Relaxed structures: Ag4SnBi

In Ag4SnBi, every Sn atom was replaced by In, Sb or Pb. Each began in the structure of Ag4SnBi, and the atoms and the lattice relaxed within its symmetry.

Ag4SnBi (F-43m), relaxed in r2SCAN (our DFT code):
{"group": "F-43m", "cell": {"a": 7.982}, "sites": [["Ag", "16e", 0.1251, 0.1251, 0.6251], ["Bi", "4c", 0.25, 0.25, 0.25], ["Sn", "4a", 0, 0, 0]]}

Ag4SnBi (F-43m), relaxed in PBEsol (our DFT code):
{"group": "F-43m", "cell": {"a": 7.881}, "sites": [["Ag", "16e", 0.1251, 0.1251, 0.6251], ["Bi", "4c", 0.25, 0.25, 0.25], ["Sn", "4a", 0, 0, 0]]}

Ag4SnBi (F-43m), relaxed in WC (GPAW):
{"group": "F-43m", "cell": {"a": 7.895}, "sites": [["Ag", "16e", 0.1251, 0.1251, 0.6251], ["Bi", "4c", 0.25, 0.25, 0.25], ["Sn", "4a", 0, 0, 0]]}

Ag4SnBi (F-43m), relaxed in r2SCAN+SOC (our DFT code):
{"group": "F-43m", "cell": {"a": 7.987}, "sites": [["Ag", "16e", 0.1252, 0.1252, 0.6252], ["Bi", "4c", 0.25, 0.25, 0.25], ["Sn", "4a", 0, 0, 0]]}

Ag4SnBi (F-43m), relaxed in TM (VASP):
{"group": "F-43m", "cell": {"a": 7.879}, "sites": [["Ag", "16e", 0.1251, 0.1251, 0.6251], ["Bi", "4c", 0.25, 0.25, 0.25], ["Sn", "4a", 0, 0, 0]]}

Ag4SnBi (F-43m), relaxed in HSE06 (our DFT code):
{"group": "F-43m", "cell": {"a": 8.012}, "sites": [["Ag", "16e", 0.1251, 0.1251, 0.6251], ["Bi", "4c", 0.25, 0.25, 0.25], ["Sn", "4a", 0, 0, 0]]}

Ag4SnBi (F-43m), relaxed in LDA (CP2K):
{"group": "F-43m", "cell": {"a": 7.832}, "sites": [["Ag", "16e", 0.1251, 0.1251, 0.6251], ["Bi", "4c", 0.25, 0.25, 0.25], ["Sn", "4a", 0, 0, 0]]}

Ag4InBi (F-43m), relaxed in PBEsol (our DFT code):
{"group": "F-43m", "cell": {"a": 7.846}, "sites": [["Ag", "16e", 0.1252, 0.1252, 0.6252], ["Bi", "4c", 0.25, 0.25, 0.25], ["In", "4a", 0, 0, 0]]}

Ag4InBi (F-43m), relaxed in WC (GPAW):
{"group": "F-43m", "cell": {"a": 7.859}, "sites": [["Ag", "16e", 0.1252, 0.1252, 0.6252], ["Bi", "4c", 0.25, 0.25, 0.25], ["In", "4a", 0, 0, 0]]}

Ag4InBi (F-43m), relaxed in r2SCAN+SOC (our DFT code):
{"group": "F-43m", "cell": {"a": 7.962}, "sites": [["Ag", "16e", 0.1254, 0.1254, 0.6254], ["Bi", "4c", 0.25, 0.25, 0.25], ["In", "4a", 0, 0, 0]]}

Ag4InBi (F-43m), relaxed in TM (VASP):
{"group": "F-43m", "cell": {"a": 7.851}, "sites": [["Ag", "16e", 0.1252, 0.1252, 0.6252], ["Bi", "4c", 0.25, 0.25, 0.25], ["In", "4a", 0, 0, 0]]}

Ag4InBi (F-43m), relaxed in HSE06 (our DFT code):
{"group": "F-43m", "cell": {"a": 7.982}, "sites": [["Ag", "16e", 0.1252, 0.1252, 0.6252], ["Bi", "4c", 0.25, 0.25, 0.25], ["In", "4a", 0, 0, 0]]}

Ag4SbBi (F-43m), relaxed in PBEsol (our DFT code):
{"group": "F-43m", "cell": {"a": 7.885}, "sites": [["Ag", "16e", 0.125, 0.125, 0.625], ["Bi", "4c", 0.25, 0.25, 0.25], ["Sb", "4a", 0, 0, 0]]}

Ag4SbBi (F-43m), relaxed in WC (GPAW):
{"group": "F-43m", "cell": {"a": 7.899}, "sites": [["Ag", "16e", 0.125, 0.125, 0.625], ["Bi", "4c", 0.25, 0.25, 0.25], ["Sb", "4a", 0, 0, 0]]}

Ag4SbBi (F-43m), relaxed in r2SCAN+SOC (our DFT code):
{"group": "F-43m", "cell": {"a": 7.995}, "sites": [["Ag", "16e", 0.1251, 0.1251, 0.6251], ["Bi", "4c", 0.25, 0.25, 0.25], ["Sb", "4a", 0, 0, 0]]}

Ag4SbBi (F-43m), relaxed in TM (VASP):
{"group": "F-43m", "cell": {"a": 7.887}, "sites": [["Ag", "16e", 0.125, 0.125, 0.625], ["Bi", "4c", 0.25, 0.25, 0.25], ["Sb", "4a", 0, 0, 0]]}

Ag4SbBi (F-43m), relaxed in HSE06 (our DFT code):
{"group": "F-43m", "cell": {"a": 8.008}, "sites": [["Ag", "16e", 0.125, 0.125, 0.625], ["Bi", "4c", 0.25, 0.25, 0.25], ["Sb", "4a", 0, 0, 0]]}

Ag4PbBi (F-43m), relaxed in PBEsol (our DFT code):
{"group": "F-43m", "cell": {"a": 7.941}, "sites": [["Ag", "16e", 0.125, 0.125, 0.625], ["Bi", "4c", 0.25, 0.25, 0.25], ["Pb", "4a", 0, 0, 0]]}

Ag4PbBi (F-43m), relaxed in WC (GPAW):
{"group": "F-43m", "cell": {"a": 7.953}, "sites": [["Ag", "16e", 0.125, 0.125, 0.625], ["Bi", "4c", 0.25, 0.25, 0.25], ["Pb", "4a", 0, 0, 0]]}

Ag4PbBi (F-43m), relaxed in r2SCAN+SOC (our DFT code):
{"group": "F-43m", "cell": {"a": 8.049}, "sites": [["Ag", "16e", 0.1251, 0.1251, 0.6251], ["Bi", "4c", 0.25, 0.25, 0.25], ["Pb", "4a", 0, 0, 0]]}

Ag4PbBi (F-43m), relaxed in TM (VASP):
{"group": "F-43m", "cell": {"a": 7.95}, "sites": [["Ag", "16e", 0.125, 0.125, 0.625], ["Bi", "4c", 0.25, 0.25, 0.25], ["Pb", "4a", 0, 0, 0]]}

Ag4PbBi (F-43m), relaxed in HSE06 (our DFT code):
{"group": "F-43m", "cell": {"a": 8.078}, "sites": [["Ag", "16e", 0.1251, 0.1251, 0.6251], ["Bi", "4c", 0.25, 0.25, 0.25], ["Pb", "4a", 0, 0, 0]]}

Ag4PbBi (F-43m), relaxed in LDA (CP2K):
{"group": "F-43m", "cell": {"a": 7.876}, "sites": [["Ag", "16e", 0.1251, 0.1251, 0.6251], ["Bi", "4c", 0.25, 0.25, 0.25], ["Pb", "4a", 0, 0, 0]]}
